PdPtGe2S4Se2 (Cm)

PdPtGe2S4Se2 was modelled from PtGeS2Se (C2/m) by replacing 50% of the Pt by Pd in an ordered pattern.

r2SCAN+rVV10: meta-GGA DFT (our DFT code), gave the structure
HSE06: hybrid DFT (VASP), at the r2SCAN+rVV10 geometry
rVV10: plane-wave DFT (our DFT code), relaxed for itself

Computing times, on virtual CPUs of a shared AMD EPYC server
Method | k-points | One run
r2SCAN+rVV10 (our DFT code) | 8×8×3 | 2.8 min on 1 CPU
rVV10 (our DFT code) | 8×8×3 | 1.7 min on 1 CPU
r2SCAN (GPAW) | 8×8×3 | not given
mTASK (VASP) | 8×8×3 | not given
DD-RSH-CAM (our DFT code) | 4×4×2 | 94 s on 2 CPUs
HSE06 (VASP) | 4×4×2 | not given
One run is the wall time to compute the 10-atom cell from scratch, at fixed geometry with those k-points, plus any analysis of its bands, orbitals and charges, which differs between methods. One run of DD-RSH-CAM (our DFT code) leaves out the run for its permittivity.

Spin-orbit coupling is left out of the properties listed below, though the crystal holds Pt. The formation energy's elemental references include the S8 molecule.

Band gap (eV): r2SCAN+rVV10 gives 1.24, HSE06 gives 2.02, rVV10 gives 0.78
Formation energy (eV/atom): r2SCAN+rVV10 gives −0.448, rVV10 gives −0.388
Volume per atom (Å³): r2SCAN+rVV10 gives 22.50, rVV10 gives 23.22
Bulk modulus (GPa): rVV10 gives 31
Harmonic-mean electron mass (m_e): r2SCAN+rVV10 gives 0.472, rVV10 gives 0.477

In r2SCAN+rVV10 the valence edge is mainly S p and Se p. mTASK in the program VASP disagrees on the harmonic-mean electron mass, giving 0.649 m_e.

At 0 K, r2SCAN+rVV10 finds no imaginary vibration at the zone centre.

The crystal is monoclinic (Cm). Its primitive cell in extended XYZ format, in Å:
10
Lattice="0 -3.5144 0 -7.1914 1.7572 0.1288 2.8869 0 -8.9551" pbc="T T T"
S -5.266 -1.757 -0.213
S 0.929 0 -8.606
S -0.584 -1.757 -5.834
S -3.703 0 -2.975
Ge 1.175 -1.757 -7.232
Ge -5.451 0 -1.598
Se -0.463 -1.757 -2.656
Se -3.829 0 -6.185
Pd -3.998 -1.757 -4.498
Pt -0.332 0 -4.334